AgLiCdSiSe3S (P1)

AgLiCdSiSe3S was derived from AgCuCdSiS4 (I-4) by replacing Cu by Li, then replacing 75% of the S by Se in an ordered pattern.

We optimised the atoms and lattice with plane-wave r2SCAN in VASP. We then ran G0W0@r2SCAN (VASP) on the result. For comparison we relaxed it with PBEsol (GPAW).

Computing times, on virtual CPUs of a shared Intel Xeon server
Method | k-points | One run
r2SCAN (VASP) | 7×7×7 | not given
PBEsol (GPAW) | 7×7×7 | 2.6 min on 8 CPUs
HSE06 (VASP) | 2×2×2 | not given
G0W0@r2SCAN (VASP) | 4×4×4 | not given
One run is the wall time to compute the 8-atom cell from scratch, at fixed geometry with those k-points, plus any analysis of its bands, orbitals and charges, which differs between methods. Semilocal runs correct the energies, forces and stresses of HSE06 (VASP) for a coarse k-mesh, and a single run's time leaves them out.

The G0W0@r2SCAN gap is rough, as its basis and k-mesh aren't fully converged. The formation energy's elemental references include the S8 molecule. Optical values are for the mean permittivity over polarisations, from direct transitions, broadened by 0.1 eV or more, and lack excitons, local fields and phonons. They have a k-mesh of their own (10×10×10), which can leave them a few per cent off. For G0W0@r2SCAN they come from the transitions of r2SCAN, all moved by the difference between the direct gaps, which can jump by a few tenths of an eV where that gap changes its k-point or its bands. The onset of absorption is not the band gap. In tests on known crystals, it was typically 23% too low in PBEsol and 8% too low in r2SCAN.

The crystal is triclinic (P1). Its primitive cell in POSCAR format:
AgLiCdSiSe3S
1.0
-2.8554 2.9042 5.8288
2.8867 -2.8587 5.8221
2.8235 2.8268 -5.8067
Si Se S Li Ag Cd
1 3 1 1 1 1
Direct
0.753 0.2529 0.5129
0.4187 0.8999 0.069
0.0964 0.1556 0.5171
0.6358 0.5769 0.4779
0.8478 0.367 0.941
0.5153 0.4854 0.9915
0.9849 0.0146 0.9898
0.2481 0.7477 0.5007

Property | Method and value
Band gap (eV) | r2SCAN gives 1.60, G0W0@r2SCAN gives 2.38, PBEsol gives 1.13
Formation energy (eV/atom) | r2SCAN gives −0.742, PBEsol gives −0.595
Volume per atom (Å³) | r2SCAN gives 23.83, PBEsol gives 23.32
Onset of strong absorption (10 per μm), in eV | r2SCAN gives 2.99, G0W0@r2SCAN gives 3.61, PBEsol gives 2.50

In r2SCAN the gap is indirect; the valence edge is mainly Se p and Ag d. The hybrid RS-DDH in the program VASP has no result, as it needs a permittivity, and no sound one was reached.

At 0 K, the machine-learned potential PET-OMAD-S+D3(BJ) finds no imaginary vibration in a supercell of 64 atoms.